Crystal record: Sm4CoPd4As5 (Cmcm)

The starting structure is that of Sr4Pd5P5 (Cmcm), with Sr replaced by Sm, the Pd on one of its sites replaced by Co, and P replaced by As.

VASP relaxed the atoms and the lattice in PBE, with PBE PAW potentials (Co, As, Pd, Sm_3), a 520 eV cutoff, Gaussian smearing of 0.1 eV and 6×4×6 k-points along the computed cell's own vectors. The spins are collinear and spin–orbit coupling is left out, so no moment has an orbital part. An atom's moment is the part within a sphere round it, so the atoms' moments needn't add up to the cell's. In a test, such moments on V to Ni lay typically 0.2 to 0.4 μB from measured ordered moments. In a test, a search of spin orders like the one below ended with antiparallel spins for three in four known antiferromagnets, and with parallel ones for seven in eight ferromagnets.

Computing times, on virtual CPUs of a shared Intel Xeon server
Method | k-points | Work | Runs | Total CPU time
PBE (VASP) | 6×4×6 | 1 cell of 28 atoms, relaxed | 3 | 12 h
A total includes any relaxation, mostly from another method's geometry, and further runs for band edges, spin states, other properties or references, whose cells and meshes can differ.

The 4f electrons of Sm are frozen in the core, as in Sm³⁺, so no computed moment includes theirs. By Hund's rules the free ion has 0.71 μB, from spin and orbit together, and a crystal's field can lower that. The PBE formation energy is against the pure elements, each relaxed by the same method, and has no fitted corrections. In a test on known compounds, such values lay typically 0.05 eV per atom from measured enthalpies, and over 0.18 in one case of ten. It doesn't show whether the crystal is stable against other compounds.

The crystal is orthorhombic, Cmcm (No. 63), with a = 4.298 Å, b = 33.272 Å, c = 7.820 Å. These and the sites are of the conventional cell, and the computed one has 28 atoms.

Element | Site | Position | Spin moment in PBE, without the 4f electrons of Sm (μB)
Co | 4a | 0, 0, 0 | 0.95
As | 4c | 0, 0.2677, 1/4 | 0.00
As | 4c | 0, 0.0440, 1/4 | 0.00
As | 4c | 0, 0.0442, 3/4 | 0.00
As | 4c | 0, 0.3471, 1/4 | 0.01
As | 4c | 0, 0.6567, 1/4 | 0.00
Pd | 4c | 0, 0.7320, 1/4 | 0.00
Pd | 4c | 0, 0.1181, 3/4 | 0.01
Pd | 4c | 0, 0.1180, 1/4 | 0.01
Pd | 4c | 0, 0.4996, 1/4 | 0.07
Sm | 8f | 0, 0.1922, 0.0021 | 0.01
Sm | 8f | 0, 0.5763, 0.0029 | −0.01

Net spin moment of the 28-atom cell, without the 4f electrons of Sm: PBE gives 2.11 μB
Formation energy: PBE gives −0.996 eV/atom
Volume: PBE gives 19.97 Å³ per atom

In PBE the state given has parallel spins, and no gap or one of under 0.1 eV. Its spins started with sizes of 2.5 μB on Co. The crystal was first relaxed from a start with parallel spins, and one other pattern of signs was then tried at that geometry. The first state is the one given. The other had antiparallel spins that cancel, and lay 51 meV per atom of Co above it. An order that wasn't tried may lie lower. The relaxation kept the symmetry of the atoms and their starting spins. Any distortions of under 0.02 Å were then averaged out.